SrPbO3 (C2/m)

SrPbO3 was built from SrSnO3 (C2/m) by replacing Sn by Pb.

Method
The geometry is from HSE06 (our DFT code, 420 eV cutoff) under symmetry constraints. Values from r2SCAN (our DFT code) and the machine-learned potential SevenNet-l3i5+D3(BJ) follow a separate relaxation.

Computing times, on virtual CPUs of a shared AMD EPYC server
Method | k-points | One run
HSE06 (our DFT code) | 7×7×4 | 50 s on 4 CPUs
r2SCAN (our DFT code) | 7×7×4 | 69 s on 1 CPU
r2SCAN+rVV10 (our DFT code) | 7×7×4 | 34 s on 1 CPU
DSH (our DFT code) | 4×4×2 | 67 s on 1 CPU
SevenNet-l3i5+D3(BJ) | n/a | under 1 s on 1 CPU
One run is the wall time to compute the 10-atom cell from scratch, at fixed geometry with those k-points, plus any analysis of its bands, orbitals and charges, which differs between methods. One run of DSH (our DFT code) leaves out the run for its permittivity.

Spin-orbit coupling is left out of the properties listed below, though the crystal holds Pb.

Properties
Method | Band gap (eV) | Formation energy (eV/atom) | Volume per atom (Å³) | Bulk modulus (GPa)
HSE06 | 2.18 | −1.650 | 16.31 | n/a
r2SCAN | 1.26 | −1.860 | 16.46 | n/a
SevenNet-l3i5+D3(BJ) | n/a | −1.777 | 16.74 | 90

In HSE06 the gap is indirect. The hybrid DSH in our DFT code disagrees on the band gap, giving 3.19 eV. Local-orbital vdW-DF in the program SIESTA disagrees on the band gap, giving 0.54 eV. TASK in the program GPAW has no result, as it didn't converge within the allowed steps.

Experiment
A sample of this composition has been made, with a cell that fits Pnma (Ksepko et al., 2023).

Stability
At 0 K, HSE06 finds no imaginary vibration at the zone centre.

Structure
data_SrPbO3
_symmetry_space_group_name_H-M 'C2/m'
_symmetry_Int_Tables_number 12
_cell_length_a 12.394
_cell_length_b 3.936
_cell_length_c 6.706
_cell_angle_alpha 90
_cell_angle_beta 94.28
_cell_angle_gamma 90
loop_
_atom_site_label
_atom_site_fract_x
_atom_site_fract_y
_atom_site_fract_z
O1 0.8242 0 0.0064
O2 0.3333 0 0.3844
O3 0.5482 0 0.1921
Sr1 0.1369 0 0.3724
Pb1 0.3762 0 0.0921